Relaxed structures: Co5As

In Co5As, every Co atom was replaced by Mn or Ni. Each began in the structure of Co5As, and the atoms and the lattice relaxed within its symmetry.

Co5As (Cmmm), spin-polarized, relaxed in r2SCAN (doubtful):
{"group": "Cmmm", "cell": {"a": 3.477, "b": 10.875, "c": 3.566}, "sites": [["As", "2c", 0, 0.5, 0.5], ["Co", "2a", 0, 0, 0], ["Co", "4i", 0, 0.3272, 0], ["Co", "4j", 0, 0.1732, 0.5]]}

Mn5As (Cmmm), spin-polarized, relaxed in r2SCAN (doubtful):
{"group": "Cmmm", "cell": {"a": 3.821, "b": 12.253, "c": 3.95}, "sites": [["As", "2c", 0, 0.5, 0.5], ["Mn", "2a", 0, 0, 0], ["Mn", "4i", 0, 0.3254, 0], ["Mn", "4j", 0, 0.1677, 0.5]]}

Ni5As (Cmmm), spin-polarized, relaxed in r2SCAN (doubtful):
{"group": "Cmmm", "cell": {"a": 3.55, "b": 10.495, "c": 3.536}, "sites": [["As", "2c", 0, 0.5, 0.5], ["Ni", "2a", 0, 0, 0], ["Ni", "4i", 0, 0.3312, 0], ["Ni", "4j", 0, 0.166, 0.5]]}

Ni5As (Cmmm), spin-polarized, relaxed in HSE06 (doubtful):
{"group": "Cmmm", "cell": {"a": 3.668, "b": 10.514, "c": 3.561}, "sites": [["As", "2c", 0, 0.5, 0.5], ["Ni", "2a", 0, 0, 0], ["Ni", "4i", 0, 0.3343, 0], ["Ni", "4j", 0, 0.169, 0.5]]}

Mn5As (Cmmm), held on the lattice of Co5As, spin-polarized, relaxed in PBEsol (doubtful):
{"group": "Cmmm", "cell": {"a": 3.496, "b": 10.632, "c": 3.469}, "sites": [["As", "2c", 0, 0.5, 0.5], ["Mn", "2a", 0, 0, 0], ["Mn", "4i", 0, 0.3276, 0], ["Mn", "4j", 0, 0.1744, 0.5]]}

Mn5As (Cmmm), held on the lattice of Co5As, spin-polarized, relaxed in r2SCAN (doubtful):
{"group": "Cmmm", "cell": {"a": 3.486, "b": 10.858, "c": 3.564}, "sites": [["As", "2c", 0, 0.5, 0.5], ["Mn", "2a", 0, 0, 0], ["Mn", "4i", 0, 0.3306, 0], ["Mn", "4j", 0, 0.1698, 0.5]]}
